Relaxed structures: Mg5Ga4Al4

Films of Mg5Ga4Al4 were cut with (100) or (110) faces. Each has the bulk's composition, and bare surfaces. Indices refer to the conventional cell of the ordered crystal (P-1). On the tetragonal axes of the simpler crystal in which Mg and Al aren't told apart, (100) is of the type {101} and (110) is of the type {101}. The in-plane lattice was held at the bulk's, and all atoms relaxed.

Mg5Ga4Al4 (I4/m), relaxed in PBEsol:
{"group": "I4/m", "cell": {"a": 10.872, "c": 4.121}, "sites": [["Al", "8h", 0.0803, 0.6039, 0.5], ["Ga", "8h", 0.0635, 0.7542, 0], ["Mg", "2a", 0, 0, 0], ["Mg", "8h", 0.1281, 0.2014, 0.5]]}

The (100) surface of Mg5Ga4Al4 (I4/m), 7.7 Å film, relaxed in r2SCAN:
26
Lattice="7.9583 0.001 0 -0.5322 7.9405 0 0 0 20.0836" pbc="T T F"
Mg 2.173 0.969 6.978
Ga 4.591 2.134 6.99
Al 4.347 4.779 7.04
Ga 4.237 7.4 7.254
Mg 7.03 1.18 7.78
Mg 6.734 5.991 7.801
Al 1.971 5.844 7.903
Ga 0.356 3.669 7.972
Al 2.812 3.329 8.621
Ga 0.543 7.661 9.041
Mg 5.878 3.461 9.371
Mg 3.963 0.8 9.671
Al 3.984 5.685 9.79
Al 0.244 5.248 10.293
Mg 0.796 2.192 10.412
Mg 6.307 7.472 10.712
Ga 3.685 3.271 11.043
Al 1.415 7.603 11.463
Ga 3.871 7.264 12.112
Al 2.256 5.088 12.181
Mg 5.688 1.813 12.304
Mg 5.452 4.943 12.282
Ga -0.01 3.532 12.83
Al -0.119 6.154 13.043
Ga 0.169 0.858 13.093
Mg 2.587 2.023 13.106

The (100) surface of Mg5Ga4Al4 (I4/m), 7.7 Å film, relaxed in PBEsol:
26
Lattice="7.9596 -0.0001 0 -0.5333 7.9416 0 0 0 20.0836" pbc="T T F"
Mg 2.13 1.058 6.963
Ga 4.598 2.159 7
Al 4.358 4.797 7.061
Ga 4.219 7.429 7.285
Mg 6.768 6.005 7.745
Mg 7.013 1.177 7.821
Al 1.962 5.856 7.837
Ga 0.337 3.651 7.92
Al 2.794 3.361 8.637
Ga 0.562 7.663 9.024
Mg 5.887 3.526 9.404
Mg 3.964 0.828 9.679
Al 3.885 5.717 9.835
Al 0.342 5.217 10.249
Mg 0.796 2.163 10.404
Mg 6.299 7.407 10.68
Ga 3.665 3.27 11.06
Al 1.432 7.572 11.447
Al 2.265 5.077 12.247
Ga 3.889 7.282 12.164
Mg 5.707 1.815 12.263
Mg 5.419 4.928 12.338
Ga 0.008 3.504 12.799
Al -0.131 6.136 13.023
Ga 0.162 0.833 13.084
Mg 2.63 1.934 13.12

The (110) surface of Mg5Ga4Al4 (I4/m), 7.7 Å film, relaxed in r2SCAN:
26
Lattice="7.9583 0.001 0 -0.5322 7.9405 0 0 0 20.0833" pbc="T T F"
Al 3.08 3.161 7.039
Ga 2.836 5.805 6.991
Mg 5.257 6.962 6.981
Ga 3.191 0.54 7.255
Mg 0.695 1.952 7.801
Mg 0.398 6.763 7.779
Al 5.456 2.097 7.901
Ga 7.068 4.274 7.969
Al 4.613 4.608 8.625
Ga 6.884 0.282 9.037
Mg 1.548 4.48 9.371
Mg 3.463 7.139 9.671
Al 3.441 2.254 9.79
Al 7.184 2.696 10.293
Mg 6.63 5.752 10.412
Mg 1.118 0.469 10.712
Ga 3.74 4.668 11.046
Al 6.012 0.343 11.458
Ga 3.557 0.677 12.114
Al 5.169 2.853 12.182
Mg 1.972 2.997 12.283
Mg 1.736 6.127 12.304
Ga 7.433 4.411 12.829
Al 7.544 1.789 13.044
Mg 4.835 5.929 13.103
Ga 7.257 7.086 13.092

The (110) surface of Mg5Ga4Al4 (I4/m), 7.7 Å film, relaxed in PBEsol:
26
Lattice="7.9594 0.0001 0 -0.5331 7.9417 0 0 0 20.0833" pbc="T T F"
Ga 2.831 5.782 7
Mg 5.3 6.877 6.964
Al 3.07 3.144 7.06
Ga 3.211 0.511 7.284
Mg 0.659 1.936 7.745
Al 5.466 2.086 7.834
Mg 0.416 6.766 7.822
Ga 7.089 4.293 7.918
Al 4.632 4.578 8.639
Ga 6.865 0.279 9.022
Mg 1.539 4.414 9.403
Mg 3.462 7.112 9.681
Al 3.545 2.223 9.836
Al 7.081 2.727 10.247
Mg 6.631 5.78 10.403
Mg 1.127 0.536 10.68
Ga 3.761 4.671 11.061
Al 5.994 0.372 11.444
Ga 3.537 0.657 12.165
Al 5.16 2.864 12.249
Mg 2.008 3.013 12.338
Mg 1.717 6.126 12.261
Ga 7.415 4.439 12.8
Al 7.556 1.806 13.023
Mg 4.792 6.015 13.119
Ga 7.262 7.11 13.083
